In3B2NAs4 (Imm2)

In3B2NAs4 was built from In3B2PAs4 (Imm2; itself made from InAs by substitution) by replacing P by N.

How was it computed?
We optimised the atoms and lattice with plane-wave r2SCAN in VASP, keeping the symmetry. For comparison we relaxed it with PBEsol (VASP).

Computing times, on virtual CPUs of a shared AMD EPYC server
Method | k-points | One run
r2SCAN (VASP) | 8×8×8 | 3 min on 12 CPUs
PBEsol (VASP) | 8×8×8 | 2.4 min on 6 CPUs
TM (VASP) | 8×8×8 | 39 min on 6 CPUs
HSE06 (VASP) | 8×8×8 | 2 h on 16 CPUs
One run is the wall time to compute the 10-atom cell from scratch, at fixed geometry with those k-points, plus any analysis of its bands, orbitals and charges, which differs between methods. HSE06 (VASP) takes its exact exchange from every second k-point along each axis.

A machine-learned potential finds that this structure, once disturbed, distorts and gains at least 283 meV per atom. The density of states is a broadened average over interpolated bands, and can be 20% or more from the value at the Fermi level itself.

What does the calculation predict?
Method | Formation energy (eV/atom) | Volume per atom (Å³) | Density of states at E_F (states/eV per atom)
r2SCAN | 0.232 | 19.55 | 0.16
PBEsol | 0.318 | 19.20 | 0.19

It has no band gap in r2SCAN. It has none in HSE06 either. The machine-learned potential MACE-MPA-0 has no result, as its cell changes shape by over a third as it relaxes.

What is known of its stability?
In r2SCAN it is unstable against its elements.

Where are the atoms?
The crystal is orthorhombic (Imm2). Its primitive cell in fractional coordinates:
a, b, c = 3.742, 3.702, 14.358 Å; α, β, γ = 97.41°, 82.51°, 90°
B 0.9341 0.5659 0.1318
B 0.7616 0.7384 0.4769
N 0.4068 0.5932 0.1864
As 0.9715 0.0285 0.0571
As 0.8012 0.1988 0.3977
As 0.2214 0.7786 0.5573
As 0.5962 0.4038 0.8075
In 0.3657 0.1343 0.2685
In 0.1577 0.3423 0.6847
In 0.534 0.966 0.9321